Relaxed structures from a DFT study of Co on Hf's site in HfO2 (P21/c)

They can include metastable forms and reference structures, such as a clean host or a free molecule. Learned potentials proposed many of the starting structures, and made any amorphous part.

A periodic cell (CoHf23O48, charge -3, atomic moments summing to 2 μB), relaxed in r2SCAN:
72
Lattice="5.9776 -5.1817 -5.2301 5.9776 5.1817 -5.2301 3.3847 0 10.4407" pbc="T T T"
O 8.412 0.825 -7.019
Hf 10.242 -0.184 -6.803
Hf 7.32 -2.854 -6.264
Hf 7.287 2.385 -6.33
O 9.018 -1.681 -6.054
O 10.85 1.235 -5.287
O 6.163 3.837 -5.215
O 6.22 -1.244 -5.118
O 11.359 -1.242 -5.104
O 8.074 -3.364 -4.438
O 8.028 1.751 -4.429
Hf 9.743 -2.34 -4.182
Hf 9.761 2.841 -4.146
Hf 6.861 0.221 -3.732
Hf 11.969 0.242 -3.692
O 8.606 -0.819 -3.432
O 5.303 1.29 -2.779
O 10.389 1.363 -2.714
O 5.079 -3.714 -2.577
O 5.84 -1.307 -2.521
O 10.892 -1.304 -2.493
O 5.644 3.732 -2.453
O 2.568 0.913 -1.884
O 7.602 0.883 -1.819
O 12.699 0.876 -1.804
O 7.611 -4.268 -1.646
Hf 4.228 -0.227 -1.569
Hf 9.312 -0.204 -1.529
Hf 14.468 -0.189 -1.526
Hf 6.407 -2.838 -1.116
Hf 6.407 2.385 -1.115
O 3.066 -1.751 -0.855
O 8.147 -1.693 -0.805
O 8.145 3.442 -0.834
O 4.866 1.264 -0.149
O 9.951 1.269 -0.124
O 5.35 -1.232 0.094
O 10.46 -1.235 0.109
Co 1.166 0.14 0.833
O 7.164 1.746 0.812
O 12.239 1.76 0.812
O 7.145 -3.395 0.87
Hf 8.892 -2.372 1.072
Hf 8.888 2.834 1.059
Hf 5.989 0.225 1.514
Hf 11.101 0.231 1.524
O 2.7 -0.848 1.769
O 7.732 -0.832 1.779
O 12.807 -0.838 1.751
O 7.728 4.342 1.79
O 9.57 -3.872 2.455
O 4.449 1.368 2.471
O 9.519 1.362 2.476
O 10.006 -1.351 2.712
O 4.984 -1.328 2.709
O 10.059 3.86 2.676
O 6.75 0.888 3.401
Hf 3.241 -0.18 3.609
Hf 8.459 -0.232 3.693
Hf 5.562 -2.777 4.135
Hf 5.57 2.384 4.122
O 7.255 -1.681 4.403
O 7.249 3.499 4.395
O 8.943 -3.812 5.018
O 9.107 1.238 5.078
O 4.016 1.285 5.092
O 4.467 -1.238 5.311
O 6.333 1.734 5.993
Hf 8.072 -2.438 6.324
Hf 8.05 2.854 6.302
Hf 5.161 0.225 6.705
O 6.872 -0.872 6.995

A periodic cell (CoHf23O48, charge +1, net moment 2 μB), relaxed in HSE06:
72
Lattice="5.9776 -5.1817 -5.2301 5.9776 5.1817 -5.2301 3.3847 0 10.4407" pbc="T T T"
O 8.497 0.907 -7.046
Hf 10.165 -0.229 -6.747
Hf 7.31 2.402 -6.306
O 8.982 -1.754 -5.951
O 10.834 1.279 -5.392
O 11.315 -1.264 -5.118
O 6.233 -1.222 -5.127
O 6.228 4.112 -4.979
O 8.054 1.697 -4.431
O 7.912 -3.756 -4.321
Hf 9.744 2.799 -4.161
Hf 9.829 -2.364 -4.121
Hf 6.863 0.22 -3.707
Hf 12.007 0.226 -3.719
O 8.539 -0.968 -3.406
O 5.413 -3.987 -2.838
O 10.407 1.322 -2.763
O 5.32 1.375 -2.713
O 5.764 -1.374 -2.523
O 10.906 -1.336 -2.528
O 5.898 3.908 -2.49
O 7.584 -4.364 -1.874
O 12.727 0.916 -1.87
O 2.5 0.891 -1.783
O 7.627 0.855 -1.823
Hf 4.207 -0.213 -1.539
Hf 9.342 -0.224 -1.541
Hf 14.464 -0.147 -1.514
Hf 6.42 -2.803 -1.128
Hf 6.483 2.356 -1.077
O 3.036 -1.7 -0.778
O 8.153 -1.741 -0.836
O 8.167 3.475 -0.791
O 4.858 1.26 -0.105
O 9.989 1.259 -0.131
O 5.359 -1.265 0.098
O 10.467 -1.249 0.088
O 7.206 -3.503 0.717
O 7.192 1.708 0.783
O 12.316 1.687 0.766
Hf 8.896 -2.375 1.042
Hf 8.899 2.824 1.103
Hf 6.009 0.21 1.508
Hf 11.117 0.224 1.51
O 2.517 -0.878 1.839
O 7.704 -0.898 1.807
Co 0.931 0.044 1.826
O 7.719 4.306 1.822
O 12.811 -0.923 1.873
O 9.587 -3.845 2.409
O 4.437 1.329 2.49
O 9.569 1.34 2.484
O 4.865 -1.328 2.704
O 10.018 -1.323 2.697
O 10.031 3.869 2.763
O 6.768 0.909 3.373
Hf 3.383 -0.218 3.713
Hf 8.454 -0.192 3.689
Hf 10.619 -2.791 4.042
Hf 5.57 -2.805 4.134
Hf 5.611 2.387 4.137
O 7.23 -1.636 4.443
O 7.324 3.514 4.441
O 9.006 -3.714 4.892
O 4.027 1.263 5.066
O 9.124 1.311 5.098
O 4.489 -1.256 5.355
O 6.348 1.725 6.003
Hf 8.062 -2.412 6.253
Hf 8.074 2.866 6.298
Hf 5.182 0.218 6.729
O 6.864 -0.883 7.045

A periodic cell (CoHf23O48, net moment 1 μB), relaxed in HSE06:
72
Lattice="5.9776 -5.1817 -5.2301 5.9776 5.1817 -5.2301 3.3847 0 10.4407" pbc="T T T"
O 8.498 0.893 -7.023
Hf 10.185 -0.239 -6.744
Hf 7.253 -2.858 -6.305
Hf 7.298 2.418 -6.301
O 8.984 -1.763 -5.972
O 10.831 1.273 -5.375
O 11.298 -1.276 -5.123
O 6.213 -1.223 -5.107
O 6.234 4.049 -5.084
O 8.036 1.735 -4.411
O 7.899 -3.599 -4.311
Hf 9.747 2.802 -4.157
Hf 9.697 -2.43 -4.118
Hf 6.861 0.23 -3.699
Hf 11.981 0.196 -3.72
O 8.563 -0.889 -3.416
O 5.431 -3.938 -2.793
O 10.397 1.32 -2.762
O 5.317 1.392 -2.716
O 10.878 -1.36 -2.517
O 5.778 -1.345 -2.501
O 5.904 3.92 -2.507
O 12.704 0.875 -1.859
O 7.635 -4.334 -1.831
O 2.504 0.869 -1.806
O 7.609 0.854 -1.8
Hf 4.213 -0.211 -1.53
Hf 9.335 -0.217 -1.536
Hf 14.468 -0.173 -1.531
Hf 6.427 -2.794 -1.12
Hf 6.46 2.38 -1.075
O 3.047 -1.706 -0.784
O 8.166 -1.747 -0.83
O 8.177 3.461 -0.802
O 4.867 1.249 -0.107
O 9.99 1.255 -0.124
O 5.363 -1.267 0.109
O 10.467 -1.254 0.114
O 7.195 -3.502 0.739
O 7.192 1.714 0.792
O 12.306 1.695 0.789
Hf 8.903 -2.383 1.072
Hf 8.91 2.814 1.093
Hf 6.011 0.218 1.509
Hf 11.122 0.212 1.534
O 7.715 -0.893 1.805
O 2.533 -0.839 1.846
Co 1.02 0.142 1.823
O 7.713 4.299 1.802
O 12.832 -0.904 1.858
O 9.586 -3.867 2.426
O 4.43 1.303 2.492
O 9.565 1.329 2.491
O 4.883 -1.35 2.703
O 10.021 -1.353 2.734
O 10.039 3.848 2.718
O 6.761 0.894 3.384
Hf 3.413 -0.232 3.72
Hf 8.465 -0.214 3.701
Hf 5.583 -2.819 4.137
Hf 5.609 2.388 4.139
O 7.236 -1.659 4.434
O 7.301 3.507 4.43
O 8.957 -3.755 4.903
O 4.032 1.261 5.08
O 9.125 1.297 5.097
O 4.5 -1.254 5.342
O 6.362 1.731 6.005
Hf 8.079 -2.423 6.274
Hf 8.101 2.884 6.286
Hf 5.2 0.224 6.729
O 6.881 -0.886 7.036

A periodic cell (CoHf23O48, charge -1, net moment 4 μB), relaxed in HSE06:
72
Lattice="5.9776 -5.1817 -5.2301 5.9776 5.1817 -5.2301 3.3847 0 10.4407" pbc="T T T"
O 8.471 0.876 -7.036
Hf 10.218 -0.214 -6.779
Hf 7.292 -2.828 -6.312
Hf 7.29 2.402 -6.303
O 9.012 -1.727 -6.022
O 10.85 1.255 -5.348
O 11.322 -1.262 -5.099
O 6.22 -1.246 -5.114
O 6.234 3.955 -5.113
O 7.993 -3.484 -4.415
O 8.044 1.717 -4.425
Hf 9.747 2.817 -4.151
Hf 9.736 -2.385 -4.147
Hf 6.863 0.215 -3.71
Hf 11.983 0.214 -3.704
O 8.579 -0.879 -3.415
O 5.313 -3.873 -2.732
O 5.306 1.314 -2.742
O 10.408 1.337 -2.739
O 5.797 -1.348 -2.507
O 10.89 -1.336 -2.501
O 5.75 3.803 -2.471
O 7.633 -4.297 -1.825
O 2.509 0.865 -1.817
O 7.613 0.873 -1.815
O 12.722 0.875 -1.824
Hf 4.221 -0.223 -1.542
Hf 9.327 -0.217 -1.531
Hf 14.472 -0.198 -1.514
Hf 6.432 -2.831 -1.118
Hf 6.427 2.378 -1.097
O 3.053 -1.729 -0.81
O 8.153 -1.721 -0.811
O 8.15 3.463 -0.805
O 4.863 1.255 -0.125
O 9.978 1.259 -0.124
O 5.353 -1.255 0.106
O 10.462 -1.252 0.11
O 7.186 -3.474 0.784
O 7.178 1.721 0.803
O 12.288 1.72 0.79
Hf 8.898 -2.379 1.071
Hf 8.894 2.819 1.082
Hf 6.003 0.216 1.513
Hf 11.116 0.223 1.528
Co 1.038 0.258 1.578
O 2.583 -0.875 1.81
O 7.718 -0.876 1.801
O 12.815 -0.875 1.798
O 7.721 4.31 1.812
O 9.571 -3.855 2.458
O 4.441 1.332 2.482
O 9.541 1.344 2.49
O 4.911 -1.335 2.714
O 10.021 -1.337 2.722
O 10.043 3.854 2.708
O 6.749 0.875 3.404
Hf 3.338 -0.214 3.68
Hf 8.464 -0.218 3.698
Hf 5.577 -2.805 4.134
Hf 5.59 2.381 4.14
O 7.278 -1.706 4.413
O 7.293 3.485 4.421
O 9.07 -3.863 5.032
O 4.018 1.261 5.09
O 9.12 1.263 5.097
O 4.487 -1.255 5.331
O 6.339 1.729 6.016
Hf 8.073 -2.428 6.296
Hf 8.082 2.861 6.309
Hf 5.172 0.218 6.727
O 6.874 -0.889 7.018

A periodic cell (CoHf23O48, charge -2, net moment 3 μB), relaxed in HSE06:
72
Lattice="5.9776 -5.1817 -5.2301 5.9776 5.1817 -5.2301 3.3847 0 10.4407" pbc="T T T"
O 8.451 0.853 -7.022
Hf 10.225 -0.2 -6.78
Hf 7.314 -2.847 -6.279
Hf 7.288 2.402 -6.304
O 9.026 -1.719 -6.049
O 10.86 1.239 -5.327
O 6.199 3.908 -5.167
O 11.337 -1.261 -5.111
O 6.222 -1.247 -5.109
O 8.037 -3.434 -4.443
O 8.037 1.729 -4.422
Hf 9.709 -2.397 -4.165
Hf 9.755 2.831 -4.138
Hf 6.866 0.219 -3.711
Hf 11.971 0.213 -3.701
O 8.596 -0.847 -3.423
O 5.234 -3.829 -2.679
O 5.304 1.315 -2.747
O 10.405 1.345 -2.726
O 5.817 -1.338 -2.506
O 10.891 -1.325 -2.491
O 5.737 3.796 -2.482
O 7.636 -4.283 -1.77
O 2.517 0.855 -1.828
O 7.61 0.874 -1.811
O 12.715 0.87 -1.817
Hf 4.228 -0.233 -1.544
Hf 9.326 -0.214 -1.528
Hf 14.469 -0.201 -1.519
Hf 6.44 -2.846 -1.112
Hf 6.42 2.384 -1.101
O 3.063 -1.745 -0.825
O 8.158 -1.713 -0.805
O 8.15 3.456 -0.808
O 4.874 1.25 -0.133
O 9.975 1.259 -0.119
O 5.357 -1.251 0.104
O 10.464 -1.25 0.117
O 7.176 -3.453 0.82
O 7.181 1.723 0.802
O 12.278 1.729 0.801
Hf 8.903 -2.383 1.078
Hf 8.896 2.821 1.074
Hf 6.004 0.215 1.516
Hf 11.117 0.221 1.534
Co 0.933 0.187 1.583
O 2.667 -0.884 1.812
O 7.731 -0.864 1.796
O 12.82 -0.866 1.785
O 7.72 4.312 1.805
O 9.573 -3.868 2.458
O 4.456 1.341 2.481
O 9.538 1.347 2.49
O 4.97 -1.333 2.725
O 10.021 -1.345 2.724
O 10.049 3.851 2.692
O 6.761 0.881 3.404
Hf 3.315 -0.208 3.649
Hf 8.471 -0.227 3.698
Hf 5.579 -2.801 4.137
Hf 5.58 2.378 4.133
O 7.28 -1.705 4.414
O 7.267 3.491 4.413
O 9.041 -3.856 5.02
O 9.116 1.249 5.095
O 4.022 1.267 5.095
O 4.483 -1.252 5.324
O 6.34 1.724 6.011
Hf 8.081 -2.438 6.307
Hf 8.074 2.856 6.295
Hf 5.171 0.214 6.721
O 6.882 -0.887 7.011

A periodic cell (CoHf23O48, charge -3, net moment 2 μB), relaxed in HSE06:
72
Lattice="5.9776 -5.1817 -5.2301 5.9776 5.1817 -5.2301 3.3847 0 10.4407" pbc="T T T"
O 8.435 0.823 -7.017
Hf 10.239 -0.203 -6.792
Hf 7.317 -2.863 -6.259
Hf 7.288 2.407 -6.315
O 9.034 -1.721 -6.06
O 10.86 1.225 -5.311
O 6.17 3.863 -5.247
O 11.346 -1.263 -5.111
O 6.229 -1.244 -5.117
O 8.028 -3.393 -4.426
O 8.032 1.741 -4.424
Hf 9.702 -2.393 -4.176
Hf 9.775 2.813 -4.148
Hf 6.867 0.219 -3.721
Hf 11.974 0.213 -3.698
O 8.606 -0.831 -3.43
O 5.302 1.307 -2.758
O 10.396 1.34 -2.718
O 5.153 -3.775 -2.628
O 5.829 -1.323 -2.52
O 10.884 -1.329 -2.492
O 5.717 3.76 -2.471
O 2.513 0.844 -1.832
O 12.697 0.849 -1.808
O 7.603 0.866 -1.813
Hf 4.223 -0.238 -1.562
O 7.646 -4.272 -1.546
Hf 9.324 -0.214 -1.528
Hf 14.476 -0.204 -1.53
Hf 6.411 -2.822 -1.102
Hf 6.409 2.371 -1.104
O 3.079 -1.766 -0.851
O 8.153 -1.703 -0.802
O 8.154 3.42 -0.832
O 4.867 1.241 -0.138
O 9.972 1.258 -0.121
O 5.365 -1.249 0.087
O 10.463 -1.247 0.116
O 7.173 1.726 0.806
O 12.272 1.735 0.803
O 7.132 -3.39 0.891
Hf 8.899 -2.386 1.078
Hf 8.897 2.816 1.059
Hf 6 0.209 1.52
Hf 11.116 0.22 1.534
O 2.743 -0.893 1.78
O 12.824 -0.857 1.772
O 7.751 -0.837 1.786
Co 1.029 0.2 1.845
O 7.727 4.32 1.784
O 9.58 -3.883 2.431
O 4.448 1.337 2.48
O 9.536 1.35 2.483
O 10.018 -1.361 2.723
O 5.03 -1.35 2.707
O 10.064 3.848 2.657
O 6.763 0.886 3.4
Hf 3.277 -0.22 3.615
Hf 8.474 -0.231 3.695
Hf 5.582 -2.799 4.131
Hf 5.579 2.375 4.132
O 7.269 -1.689 4.41
O 7.24 3.507 4.406
O 8.981 -3.805 4.935
O 9.117 1.238 5.09
O 4.041 1.27 5.096
O 4.473 -1.251 5.3
O 6.354 1.724 6.007
Hf 8.099 -2.455 6.3
Hf 8.087 2.87 6.277
Hf 5.175 0.212 6.7
O 6.89 -0.888 6.995

A periodic cell (CoHf23O48, charge -1, net moment 4 μB), relaxed in HSE06:
72
Lattice="5.9776 -5.1817 -5.2301 5.9776 5.1817 -5.2301 3.3847 0 10.4407" pbc="T T T"
O 8.485 0.884 -7.022
Hf 10.211 -0.218 -6.762
Hf 7.276 -2.867 -6.285
Hf 7.292 2.421 -6.303
O 8.998 -1.748 -6.007
O 10.84 1.261 -5.368
O 11.304 -1.272 -5.124
O 6.212 -1.22 -5.106
O 6.225 4.032 -5.103
O 7.936 -3.556 -4.364
O 8.029 1.741 -4.416
Hf 9.659 -2.439 -4.143
Hf 9.737 2.834 -4.142
Hf 6.858 0.232 -3.704
Hf 11.965 0.202 -3.721
O 8.567 -0.87 -3.423
O 5.373 -3.915 -2.782
O 10.391 1.333 -2.753
O 5.31 1.378 -2.728
O 5.791 -1.344 -2.501
O 10.875 -1.344 -2.509
O 5.89 3.897 -2.502
O 12.699 0.875 -1.853
O 7.619 -4.346 -1.823
O 2.51 0.861 -1.823
O 7.605 0.863 -1.804
Hf 4.219 -0.219 -1.539
Hf 9.329 -0.217 -1.536
Hf 14.466 -0.174 -1.531
Hf 6.434 -2.827 -1.127
Hf 6.441 2.388 -1.084
O 3.055 -1.722 -0.806
O 8.164 -1.744 -0.83
O 8.169 3.456 -0.799
O 4.868 1.248 -0.118
O 9.984 1.254 -0.123
O 5.361 -1.264 0.103
O 10.464 -1.253 0.116
O 7.189 -3.492 0.761
O 7.19 1.714 0.791
O 12.294 1.705 0.792
Hf 8.902 -2.389 1.069
Hf 8.903 2.82 1.087
Hf 6.009 0.217 1.507
Hf 11.119 0.213 1.536
O 2.596 -0.857 1.829
O 7.72 -0.887 1.799
O 12.832 -0.891 1.836
Co 0.997 0.126 1.828
O 7.706 4.299 1.803
O 9.588 -3.874 2.42
O 4.445 1.318 2.483
O 9.56 1.335 2.49
O 10.019 -1.353 2.731
O 4.922 -1.34 2.716
O 10.038 3.848 2.707
O 6.768 0.899 3.381
Hf 3.376 -0.228 3.688
Hf 8.468 -0.222 3.698
Hf 5.581 -2.812 4.136
Hf 5.597 2.386 4.129
O 7.238 -1.66 4.429
O 7.289 3.507 4.423
O 8.953 -3.754 4.897
O 4.031 1.262 5.073
O 9.119 1.291 5.091
O 4.492 -1.255 5.335
O 6.359 1.732 5.999
Hf 8.085 -2.434 6.281
Hf 8.104 2.891 6.283
Hf 5.196 0.225 6.716
O 6.884 -0.888 7.024

A periodic cell (CoHf23O48, charge +1, net moment 4 μB), relaxed in HSE06:
72
Lattice="5.9776 -5.1817 -5.2301 5.9776 5.1817 -5.2301 3.3847 0 10.4407" pbc="T T T"
O 8.499 0.931 -7.054
Hf 10.171 -0.247 -6.757
Hf 7.305 2.406 -6.303
O 9.002 -1.714 -5.976
O 10.83 1.293 -5.399
O 6.228 -1.216 -5.132
O 11.336 -1.244 -5.102
O 6.216 4.099 -4.965
O 7.99 -3.551 -4.407
O 8.053 1.722 -4.407
Hf 9.788 2.756 -4.191
Hf 9.836 -2.347 -4.13
Hf 6.865 0.213 -3.708
Hf 12.021 0.217 -3.714
O 8.554 -0.952 -3.408
O 5.457 -4.011 -2.859
O 10.416 1.31 -2.767
O 5.31 1.294 -2.728
O 5.769 -1.402 -2.532
O 10.916 -1.335 -2.511
O 5.758 3.779 -2.439
O 12.728 0.904 -1.855
O 7.611 -4.354 -1.835
O 7.62 0.841 -1.815
O 2.508 0.888 -1.774
Hf 4.217 -0.225 -1.546
Hf 9.346 -0.223 -1.537
Hf 14.47 -0.146 -1.504
Hf 6.444 -2.803 -1.131
Hf 6.458 2.34 -1.084
O 3.03 -1.691 -0.756
O 8.161 -1.742 -0.833
O 8.168 3.459 -0.825
O 4.853 1.258 -0.107
O 9.988 1.264 -0.134
O 5.373 -1.263 0.089
O 10.462 -1.248 0.096
O 7.2 -3.49 0.733
O 7.181 1.717 0.8
O 12.315 1.692 0.758
Hf 8.897 -2.37 1.057
Hf 8.893 2.82 1.094
Hf 6.003 0.214 1.511
Hf 11.113 0.232 1.511
O 7.697 -0.895 1.81
O 12.792 -0.905 1.848
O 2.455 -0.822 1.798
Co 0.935 -0.002 1.825
O 7.737 4.317 1.819
O 9.594 -3.842 2.413
O 4.425 1.325 2.486
O 9.552 1.347 2.484
O 4.824 -1.338 2.682
O 10.014 -1.309 2.697
O 10.036 3.87 2.767
O 6.748 0.896 3.386
Hf 3.39 -0.204 3.739
Hf 8.455 -0.188 3.69
Hf 10.642 -2.781 4.045
Hf 5.573 -2.807 4.132
Hf 5.613 2.394 4.146
O 7.229 -1.638 4.439
O 7.337 3.498 4.445
O 9.017 -3.712 4.886
O 4.028 1.261 5.075
O 9.132 1.312 5.101
O 4.485 -1.253 5.347
O 6.337 1.723 6.018
Hf 8.068 -2.42 6.242
Hf 8.057 2.843 6.33
Hf 5.18 0.209 6.74
O 6.855 -0.903 7.05

A periodic cell (CoHf23O48, net moment 3 μB), relaxed in HSE06:
72
Lattice="5.9776 -5.1817 -5.2301 5.9776 5.1817 -5.2301 3.3847 0 10.4407" pbc="T T T"
O 8.497 0.908 -7.043
Hf 10.186 -0.255 -6.759
Hf 7.26 -2.833 -6.327
Hf 7.289 2.42 -6.303
O 8.993 -1.739 -5.994
O 10.827 1.276 -5.382
O 11.306 -1.265 -5.099
O 6.214 -1.224 -5.119
O 6.229 4.014 -5.086
O 7.942 -3.53 -4.378
O 8.036 1.738 -4.408
Hf 9.751 2.786 -4.169
Hf 9.731 -2.396 -4.132
Hf 6.86 0.219 -3.708
Hf 11.988 0.199 -3.713
O 8.57 -0.888 -3.418
O 5.457 -3.932 -2.8
O 10.4 1.318 -2.76
O 5.31 1.324 -2.736
O 5.775 -1.361 -2.512
O 10.889 -1.349 -2.51
O 5.769 3.814 -2.459
O 12.712 0.875 -1.851
O 7.616 -4.365 -1.807
O 2.505 0.876 -1.813
O 7.607 0.853 -1.804
Hf 4.211 -0.21 -1.548
Hf 9.331 -0.218 -1.538
Hf 14.472 -0.18 -1.521
Hf 6.417 -2.78 -1.105
Hf 6.439 2.369 -1.091
O 8.164 -1.759 -0.842
O 3.044 -1.704 -0.78
O 8.168 3.46 -0.815
O 4.861 1.251 -0.116
O 9.987 1.258 -0.128
O 5.365 -1.266 0.097
O 10.456 -1.252 0.108
O 7.189 -3.494 0.746
O 7.18 1.723 0.803
O 12.308 1.701 0.777
Hf 8.901 -2.381 1.067
Hf 8.897 2.816 1.086
Hf 6.008 0.224 1.508
Hf 11.115 0.223 1.528
O 7.711 -0.885 1.792
O 12.81 -0.886 1.828
O 2.547 -0.823 1.847
Co 1.088 0.251 1.774
O 7.721 4.306 1.804
O 9.581 -3.857 2.426
O 4.418 1.311 2.488
O 9.549 1.34 2.488
O 4.881 -1.351 2.696
O 10.016 -1.336 2.722
O 10.042 3.855 2.715
O 6.744 0.884 3.389
Hf 3.423 -0.24 3.732
Hf 8.463 -0.205 3.693
Hf 5.585 -2.824 4.131
Hf 5.606 2.393 4.143
O 7.244 -1.666 4.419
O 7.3 3.501 4.429
O 8.989 -3.77 4.92
O 4.028 1.256 5.083
O 9.126 1.288 5.093
O 4.501 -1.259 5.335
O 6.35 1.731 6.011
Hf 8.074 -2.417 6.255
Hf 8.09 2.872 6.309
Hf 5.188 0.223 6.73
O 6.869 -0.896 7.029

A periodic cell (CoHf23O48, net moment 5 μB), relaxed in HSE06:
72
Lattice="5.9776 -5.1817 -5.2301 5.9776 5.1817 -5.2301 3.3847 0 10.4407" pbc="T T T"
O 8.476 0.886 -7.037
Hf 10.212 -0.228 -6.776
Hf 7.276 -2.802 -6.343
Hf 7.3 2.396 -6.304
O 9.005 -1.737 -5.995
O 10.832 1.272 -5.354
O 11.325 -1.253 -5.095
O 6.222 -1.249 -5.118
O 6.243 4.008 -5.053
O 8 -3.544 -4.399
O 8.043 1.726 -4.413
Hf 9.756 2.801 -4.162
Hf 9.792 -2.365 -4.133
Hf 6.865 0.21 -3.707
Hf 11.999 0.219 -3.705
O 8.576 -0.906 -3.415
O 5.348 -3.897 -2.756
O 5.307 1.304 -2.738
O 10.415 1.328 -2.745
O 5.785 -1.352 -2.511
O 10.905 -1.336 -2.504
O 5.739 3.794 -2.458
O 7.604 -4.324 -1.873
O 2.5 0.876 -1.801
O 7.614 0.862 -1.816
O 12.735 0.886 -1.83
Hf 4.216 -0.215 -1.538
Hf 9.328 -0.22 -1.532
Hf 14.47 -0.195 -1.51
Hf 6.419 -2.818 -1.125
Hf 6.438 2.374 -1.102
O 3.05 -1.723 -0.8
O 8.154 -1.739 -0.83
O 8.158 3.466 -0.816
O 4.861 1.261 -0.119
O 9.979 1.259 -0.127
O 5.359 -1.259 0.1
O 10.457 -1.254 0.106
O 7.195 -3.493 0.747
O 7.175 1.725 0.804
O 12.295 1.715 0.782
Hf 8.89 -2.378 1.059
Hf 8.893 2.815 1.085
Hf 6.003 0.218 1.509
Hf 11.113 0.226 1.522
Co 1.052 0.267 1.517
O 7.708 -0.885 1.802
O 12.802 -0.884 1.816
O 2.539 -0.825 1.788
O 7.728 4.311 1.816
O 9.564 -3.842 2.462
O 4.432 1.331 2.485
O 9.541 1.341 2.489
O 4.868 -1.334 2.707
O 10.018 -1.332 2.715
O 10.039 3.856 2.731
O 6.74 0.87 3.404
Hf 3.354 -0.211 3.697
Hf 8.46 -0.208 3.695
Hf 5.573 -2.809 4.136
Hf 5.599 2.384 4.15
O 7.279 -1.707 4.415
O 7.316 3.478 4.433
O 9.104 -3.865 5.051
O 4.014 1.255 5.088
O 9.126 1.276 5.101
O 4.488 -1.253 5.334
O 6.332 1.731 6.026
Hf 8.064 -2.418 6.295
Hf 8.077 2.856 6.331
Hf 5.166 0.217 6.739
O 6.864 -0.888 7.026

A periodic cell (CoHf23O48, net moment 3 μB), relaxed in DD-RSH-CAM:
72
Lattice="5.9776 -5.1817 -5.2301 5.9776 5.1817 -5.2301 3.3847 0 10.4407" pbc="T T T"
O 8.498 0.902 -7.068
Hf 10.208 -0.214 -6.773
Hf 7.291 2.389 -6.313
O 9 -1.712 -5.97
O 10.838 1.272 -5.337
O 6.173 3.886 -5.156
O 6.237 -1.284 -5.093
O 11.341 -1.241 -5.107
O 8.055 -3.548 -4.374
O 8.048 1.693 -4.445
Hf 9.845 -2.33 -4.134
Hf 9.707 2.826 -4.123
Hf 6.865 0.209 -3.709
Hf 11.999 0.239 -3.707
O 8.548 -0.958 -3.383
O 5.403 -3.86 -2.684
O 5.312 1.307 -2.744
O 10.42 1.333 -2.736
O 5.761 -1.315 -2.495
O 10.89 -1.316 -2.506
O 5.731 3.795 -2.476
O 7.641 0.904 -1.858
O 12.76 0.914 -1.869
O 2.497 0.897 -1.792
O 7.742 -4.168 -1.672
Hf 4.192 -0.2 -1.535
Hf 9.322 -0.214 -1.528
Hf 14.463 -0.21 -1.523
Hf 6.337 -2.733 -1.07
Hf 6.449 2.379 -1.117
O 3.024 -1.697 -0.767
O 8.103 -1.664 -0.774
O 8.152 3.491 -0.782
O 4.87 1.279 -0.126
O 10.009 1.254 -0.124
O 10.44 -1.267 0.106
O 5.323 -1.244 0.118
O 7.207 -3.497 0.729
O 7.201 1.694 0.764
O 12.338 1.669 0.765
Hf 8.889 -2.375 1.056
Hf 8.891 2.813 1.083
Co 0.845 0.058 1.485
Hf 6.027 0.227 1.514
Hf 11.121 0.219 1.521
O 7.701 -0.909 1.836
O 12.799 -0.907 1.837
O 7.706 4.284 1.833
O 2.604 -0.868 1.895
O 9.585 -3.846 2.438
O 4.481 1.34 2.478
O 9.559 1.333 2.482
O 4.951 -1.343 2.731
O 10.012 -1.328 2.722
O 10.03 3.856 2.705
O 6.776 0.905 3.379
Hf 3.435 -0.277 3.689
Hf 8.451 -0.217 3.703
Hf 5.606 -2.824 4.147
Hf 10.646 -2.786 4.075
Hf 5.59 2.381 4.141
O 7.247 3.517 4.449
O 7.275 -1.679 4.466
O 9.096 -3.848 5.006
O 4.023 1.246 5.075
O 9.129 1.237 5.095
O 4.498 -1.274 5.337
O 6.335 1.693 5.998
Hf 8.076 -2.432 6.309
Hf 8.049 2.829 6.303
Hf 5.162 0.202 6.733
O 6.845 -0.912 7.06

A periodic cell (CoHf23O48, charge -1, net moment 4 μB), relaxed in DD-RSH-CAM:
72
Lattice="5.9776 -5.1817 -5.2301 5.9776 5.1817 -5.2301 3.3847 0 10.4407" pbc="T T T"
O 8.503 0.913 -7.065
Hf 10.208 -0.225 -6.768
Hf 7.289 -2.847 -6.305
Hf 7.299 2.411 -6.309
O 8.992 -1.71 -5.994
O 10.866 1.263 -5.383
O 11.299 -1.271 -5.1
O 6.196 -1.227 -5.106
O 6.218 3.99 -5.101
O 8.06 1.694 -4.454
O 7.973 -3.515 -4.43
Hf 9.689 -2.414 -4.146
Hf 9.743 2.82 -4.146
Hf 6.869 0.222 -3.706
Hf 11.978 0.202 -3.714
O 8.561 -0.897 -3.39
O 5.408 -3.918 -2.79
O 10.417 1.331 -2.76
O 5.32 1.323 -2.746
O 5.78 -1.355 -2.494
O 10.873 -1.334 -2.49
O 5.766 3.821 -2.468
O 12.721 0.897 -1.861
O 7.684 -4.266 -1.828
O 2.527 0.885 -1.845
O 7.627 0.895 -1.836
Hf 4.222 -0.227 -1.54
Hf 9.327 -0.213 -1.53
Hf 14.462 -0.181 -1.523
Hf 6.458 -2.833 -1.122
Hf 6.433 2.381 -1.09
O 3.039 -1.701 -0.778
O 8.145 -1.696 -0.783
O 8.139 3.489 -0.773
O 4.876 1.255 -0.131
O 9.995 1.261 -0.134
O 5.339 -1.258 0.122
O 10.453 -1.256 0.123
O 7.203 -3.503 0.759
O 7.198 1.693 0.775
O 12.308 1.691 0.764
Hf 8.897 -2.38 1.079
Hf 8.892 2.818 1.085
Hf 6.008 0.219 1.509
Hf 11.118 0.221 1.528
Co 1.02 0.177 1.686
O 2.538 -0.912 1.85
O 7.699 -0.905 1.831
O 12.805 -0.903 1.838
O 7.698 4.281 1.831
O 9.592 -3.864 2.433
O 4.451 1.318 2.473
O 9.561 1.335 2.482
O 4.883 -1.332 2.72
O 10.005 -1.332 2.732
O 10.025 3.856 2.718
O 6.767 0.91 3.373
Hf 3.352 -0.211 3.701
Hf 8.46 -0.214 3.699
Hf 5.581 -2.807 4.135
Hf 5.598 2.389 4.136
O 7.243 -1.662 4.443
O 7.286 3.516 4.448
O 9.004 -3.789 4.937
O 4.044 1.267 5.082
O 9.135 1.289 5.088
O 4.476 -1.259 5.344
O 6.361 1.707 5.985
Hf 8.077 -2.434 6.285
Hf 8.083 2.865 6.302
Hf 5.19 0.217 6.726
O 6.863 -0.915 7.049
